Relaxed structures: GeSb2SeTe3

One point defect at a time was put into GeSb2SeTe3: Ge vacancy; Sb vacancy (site 1 of 2); Li interstitial. The perfect cell has 28 atoms. Its lattice was held, and the atoms relaxed.

A neutral Ge vacancy in GeSb2SeTe3 (R3m), 28-atom cell, spin-polarized, relaxed in rev-vdW-DF2 (VASP):
{"group": "R3m", "cell": {"a": 8.44, "c": 40.721}, "sites": [["Ge", "9b", 0.016, 0.508, 0.4335], ["Sb", "3a", 0, 0, 0.5766], ["Sb", "3a", 0, 0, 0.9992], ["Sb", "9b", 0.0025, 0.5013, 0.9982], ["Sb", "9b", 0.0046, 0.5023, 0.5749], ["Se", "3a", 0, 0, 0.2877], ["Se", "9b", 0.1671, 0.3341, 0.6212], ["Te", "3a", 0, 0, 0.1315], ["Te", "3a", 0, 0, 0.7089], ["Te", "3a", 0, 0, 0.8634], ["Te", "9b", 0.0092, 0.5046, 0.1318], ["Te", "9b", 0.1673, 0.3345, 0.1992], ["Te", "9b", 0.168, 0.336, 0.0424]]}

A neutral Sb vacancy (site 1 of 2) in GeSb2SeTe3 (R3m), 28-atom cell, relaxed in rev-vdW-DF2 (VASP):
{"group": "R3m", "cell": {"a": 8.44, "c": 40.721}, "sites": [["Ge", "3a", 0, 0, 0.926], ["Ge", "9b", 0.1696, 0.3392, 0.2648], ["Sb", "3a", 0, 0, 0.4933], ["Sb", "9b", 0.1667, 0.3334, 0.8316], ["Sb", "9b", 0.1704, 0.3409, 0.4066], ["Se", "3a", 0, 0, 0.7879], ["Se", "9b", 0.1699, 0.3397, 0.1226], ["Te", "3a", 0, 0, 0.2097], ["Te", "3a", 0, 0, 0.3654], ["Te", "3a", 0, 0, 0.6361], ["Te", "9b", 0.0017, 0.5008, 0.6319], ["Te", "9b", 0.1669, 0.3338, 0.5427], ["Te", "9b", 0.175, 0.3499, 0.7014]]}

A neutral Li interstitial in GeSb2SeTe3 (R3m), 28-atom cell, relaxed in rev-vdW-DF2 (VASP):
{"group": "R3m", "cell": {"a": 8.44, "c": 40.721}, "sites": [["Ge", "3a", 0, 0, 0.4255], ["Ge", "9b", 0.1704, 0.3408, 0.7608], ["Li", "3a", 0, 0, 0.4987], ["Sb", "3a", 0, 0, 0.5794], ["Sb", "3a", 0, 0, 0.9986], ["Sb", "9b", 0.0003, 0.5002, 0.9987], ["Sb", "9b", 0.0057, 0.5028, 0.5785], ["Se", "3a", 0, 0, 0.2889], ["Se", "9b", 0.1669, 0.3338, 0.6223], ["Te", "3a", 0, 0, 0.1311], ["Te", "3a", 0, 0, 0.7088], ["Te", "3a", 0, 0, 0.8679], ["Te", "9b", 0.001, 0.5005, 0.7086], ["Te", "9b", 0.0043, 0.5021, 0.8692], ["Te", "9b", 0.168, 0.336, 0.4621]]}
